Computed properties of Cs4SnPb3I12 (Im-3m)

This crystal was modelled from CsSnI3 (Pm-3m) by replacing 75% of the Sn by Pb in an ordered pattern.

How was it computed?
We optimised the atoms and lattice with plane-wave PBEsol in VASP, keeping the symmetry. For comparison we relaxed it with the machine-learned potential PET-MAD-S 1.6.

Computing times, on virtual CPUs of a shared server
Method | k-points | One run
PBEsol (VASP) | 2×2×2 | 4.2 min on 2 CPUs
PET-MAD-S 1.6 | n/a | under 1 s on 1 CPU
One run is the wall time to compute the 20-atom cell from scratch, at fixed geometry with those k-points, plus any analysis of its bands, orbitals and charges, which differs between methods.

A machine-learned potential finds that this structure, once disturbed, distorts and gains at least 18 meV per atom. Spin-orbit coupling is left out of the properties listed below, though the crystal holds I and Pb. The formation energy's elemental references include the I2 molecule.

Where are the atoms?
The crystal is cubic (Im-3m). Its primitive cell in fractional coordinates:
a, b, c = 10.802, 10.802, 10.802 Å; α, β, γ = 109.47°, 109.47°, 109.47°
Pb 0 0 0
Pb 0 0.5 0.5
Pb 0.5 0 0.5
Sn 0.5 0.5 0
I 0 0.75 0.75
I 0 0.25 0.25
I 0.5 0.7475 0.2475
I 0.5 0.2525 0.7525
I 0.25 0 0.25
I 0.2525 0.5 0.7525
I 0.75 0 0.75
I 0.7475 0.5 0.2475
I 0.2525 0.2525 0
I 0.25 0.75 0.5
I 0.75 0.25 0.5
I 0.7475 0.7475 0
Cs 0.5 0 0
Cs 0.5 0.5 0.5
Cs 0 0 0.5
Cs 0 0.5 0

What is known of its stability?
At 0 K, PET-MAD-S 1.6 finds a vibration that is very soft or unstable.

What does the calculation predict?
Method | Band gap (eV) | Formation energy (eV/atom) | Volume per atom (Å³) | Bulk modulus (GPa)
PBEsol | 0.88 | −1.142 | 48.51 | n/a
PET-MAD-S 1.6 | n/a | −1.290 | 50.44 | 15

In PBEsol the gap is direct in this ordered cell; the valence edge is mainly I p and Pb s; the conduction edge is mainly Pb p and Sn p. Local-orbital optB88-vdW in the program CP2K disagrees on the band gap, giving 1.25 eV.